Relaxed structures: PbGe5C2

Hydrostatic pressure was applied to PbGe5C2. The atoms and the lattice relaxed at each pressure.

PbGe5C2 (P3m1), unstable to distortion according to a learned potential, relaxed in PBEsol (GPAW):
{"group": "P3m1", "cell": {"a": 3.283, "c": 15.05}, "sites": [["C", "1b", "1/3", "2/3", 0.1423], ["C", "1c", "2/3", "1/3", 0.319], ["Ge", "1a", 0, 0, 0.6329], ["Ge", "1b", "1/3", "2/3", 0.007], ["Ge", "1b", "1/3", "2/3", 0.3607], ["Ge", "1b", "1/3", "2/3", 0.5262], ["Ge", "1c", "2/3", "1/3", 0.1836], ["Pb", "1a", 0, 0, 0.8283]]}

PbGe5C2 (P3m1), unstable to distortion according to a learned potential, relaxed in SCAN (VASP):
{"group": "P3m1", "cell": {"a": 3.299, "c": 15.1}, "sites": [["C", "1b", "1/3", "2/3", 0.1431], ["C", "1c", "2/3", "1/3", 0.3196], ["Ge", "1a", 0, 0, 0.6302], ["Ge", "1b", "1/3", "2/3", 0.0076], ["Ge", "1b", "1/3", "2/3", 0.3612], ["Ge", "1b", "1/3", "2/3", 0.5261], ["Ge", "1c", "2/3", "1/3", 0.1841], ["Pb", "1a", 0, 0, 0.8281]]}

PbGe5C2 (P3m1), at 4 GPa, relaxed in PBEsol (GPAW):
{"group": "P3m1", "cell": {"a": 3.238, "c": 14.847}, "sites": [["C", "1b", "1/3", "2/3", 0.1408], ["C", "1c", "2/3", "1/3", 0.3187], ["Ge", "1a", 0, 0, 0.6356], ["Ge", "1b", "1/3", "2/3", 0.005], ["Ge", "1b", "1/3", "2/3", 0.3613], ["Ge", "1b", "1/3", "2/3", 0.5269], ["Ge", "1c", "2/3", "1/3", 0.1829], ["Pb", "1a", 0, 0, 0.8288]]}

PbGe5C2 (P3m1), at 8 GPa, relaxed in PBEsol (GPAW):
{"group": "P3m1", "cell": {"a": 3.201, "c": 14.689}, "sites": [["C", "1b", "1/3", "2/3", 0.1396], ["C", "1c", "2/3", "1/3", 0.3185], ["Ge", "1a", 0, 0, 0.6377], ["Ge", "1b", "1/3", "2/3", 0.0036], ["Ge", "1b", "1/3", "2/3", 0.3617], ["Ge", "1b", "1/3", "2/3", 0.5273], ["Ge", "1c", "2/3", "1/3", 0.1823], ["Pb", "1a", 0, 0, 0.8293]]}

PbGe5C2 (P3m1), at 16 GPa, relaxed in PBEsol (GPAW):
{"group": "P3m1", "cell": {"a": 3.096, "c": 14.749}, "sites": [["C", "1b", "1/3", "2/3", 0.1359], ["C", "1c", "2/3", "1/3", 0.3136], ["Ge", "1a", 0, 0, 0.649], ["Ge", "1b", "1/3", "2/3", 0.003], ["Ge", "1b", "1/3", "2/3", 0.359], ["Ge", "1b", "1/3", "2/3", 0.5229], ["Ge", "1c", "2/3", "1/3", 0.1807], ["Pb", "1a", 0, 0, 0.8361]]}

PbGe5C2 (P3m1), at 16 GPa, relaxed in SCAN (VASP):
{"group": "P3m1", "cell": {"a": 3.106, "c": 14.816}, "sites": [["C", "1b", "1/3", "2/3", 0.1368], ["C", "1c", "2/3", "1/3", 0.3137], ["Ge", "1a", 0, 0, 0.6478], ["Ge", "1b", "1/3", "2/3", 0.0038], ["Ge", "1b", "1/3", "2/3", 0.3586], ["Ge", "1b", "1/3", "2/3", 0.5225], ["Ge", "1c", "2/3", "1/3", 0.1808], ["Pb", "1a", 0, 0, 0.836]]}
